Relaxed structures: Mg3ZnO4

In Mg3ZnO4, every O atom was replaced by S or Se. Each began in the structure of Mg3ZnO4, and the atoms and the lattice relaxed within its symmetry.

Mg3ZnO4 (P4/mmm), relaxed in LAK (VASP):
{"group": "P4/mmm", "cell": {"a": 2.996, "c": 8.477}, "sites": [["Mg", "1c", 0.5, 0.5, 0], ["Mg", "2g", 0, 0, 0.2488], ["O", "1a", 0, 0, 0], ["O", "1b", 0, 0, 0.5], ["O", "2h", 0.5, 0.5, 0.2457], ["Zn", "1d", 0.5, 0.5, 0.5]]}

Mg3ZnO4 (P4/mmm), relaxed in AM05 (SIESTA):
{"group": "P4/mmm", "cell": {"a": 3.007, "c": 8.494}, "sites": [["Mg", "1c", 0.5, 0.5, 0], ["Mg", "2g", 0, 0, 0.2523], ["O", "1a", 0, 0, 0], ["O", "1b", 0, 0, 0.5], ["O", "2h", 0.5, 0.5, 0.2491], ["Zn", "1d", 0.5, 0.5, 0.5]]}

Mg3ZnS4 (P4/mmm), relaxed in r2SCAN (VASP):
{"group": "P4/mmm", "cell": {"a": 3.651, "c": 10.322}, "sites": [["Mg", "1c", 0.5, 0.5, 0], ["Mg", "2g", 0, 0, 0.2525], ["S", "1a", 0, 0, 0], ["S", "1b", 0, 0, 0.5], ["S", "2h", 0.5, 0.5, 0.2535], ["Zn", "1d", 0.5, 0.5, 0.5]]}

Mg3ZnS4 (P4/mmm), relaxed in PBEsol (Quantum ESPRESSO):
{"group": "P4/mmm", "cell": {"a": 3.634, "c": 10.275}, "sites": [["Mg", "1c", 0.5, 0.5, 0], ["Mg", "2g", 0, 0, 0.2528], ["S", "1a", 0, 0, 0], ["S", "1b", 0, 0, 0.5], ["S", "2h", 0.5, 0.5, 0.2545], ["Zn", "1d", 0.5, 0.5, 0.5]]}

Mg3ZnS4 (P4/mmm), relaxed in LAK (VASP):
{"group": "P4/mmm", "cell": {"a": 3.668, "c": 10.377}, "sites": [["Mg", "1c", 0.5, 0.5, 0], ["Mg", "2g", 0, 0, 0.2519], ["S", "1a", 0, 0, 0], ["S", "1b", 0, 0, 0.5], ["S", "2h", 0.5, 0.5, 0.2522], ["Zn", "1d", 0.5, 0.5, 0.5]]}

Mg3ZnS4 (P4/mmm), relaxed in AM05 (SIESTA):
{"group": "P4/mmm", "cell": {"a": 3.658, "c": 10.34}, "sites": [["Mg", "1c", 0.5, 0.5, 0], ["Mg", "2g", 0, 0, 0.2524], ["S", "1a", 0, 0, 0], ["S", "1b", 0, 0, 0.5], ["S", "2h", 0.5, 0.5, 0.2547], ["Zn", "1d", 0.5, 0.5, 0.5]]}

Mg3ZnSe4 (P4/mmm), unstable to distortion according to a learned potential, relaxed in r2SCAN (VASP):
{"group": "P4/mmm", "cell": {"a": 3.839, "c": 10.861}, "sites": [["Mg", "1c", 0.5, 0.5, 0], ["Mg", "2g", 0, 0, 0.2526], ["Se", "1a", 0, 0, 0], ["Se", "1b", 0, 0, 0.5], ["Se", "2h", 0.5, 0.5, 0.254], ["Zn", "1d", 0.5, 0.5, 0.5]]}

Mg3ZnSe4 (P4/mmm), unstable to distortion according to a learned potential, relaxed in PBEsol (Quantum ESPRESSO):
{"group": "P4/mmm", "cell": {"a": 3.822, "c": 10.811}, "sites": [["Mg", "1c", 0.5, 0.5, 0], ["Mg", "2g", 0, 0, 0.2526], ["Se", "1a", 0, 0, 0], ["Se", "1b", 0, 0, 0.5], ["Se", "2h", 0.5, 0.5, 0.2551], ["Zn", "1d", 0.5, 0.5, 0.5]]}

Mg3ZnSe4 (P4/mmm), unstable to distortion according to a learned potential, relaxed in LAK (VASP):
{"group": "P4/mmm", "cell": {"a": 3.871, "c": 10.947}, "sites": [["Mg", "1c", 0.5, 0.5, 0], ["Mg", "2g", 0, 0, 0.2521], ["Se", "1a", 0, 0, 0], ["Se", "1b", 0, 0, 0.5], ["Se", "2h", 0.5, 0.5, 0.2526], ["Zn", "1d", 0.5, 0.5, 0.5]]}

Mg3ZnSe4 (P4/mmm), unstable to distortion according to a learned potential, relaxed in AM05 (SIESTA):
{"group": "P4/mmm", "cell": {"a": 3.852, "c": 10.9}, "sites": [["Mg", "1c", 0.5, 0.5, 0], ["Mg", "2g", 0, 0, 0.2523], ["Se", "1a", 0, 0, 0], ["Se", "1b", 0, 0, 0.5], ["Se", "2h", 0.5, 0.5, 0.2551], ["Zn", "1d", 0.5, 0.5, 0.5]]}
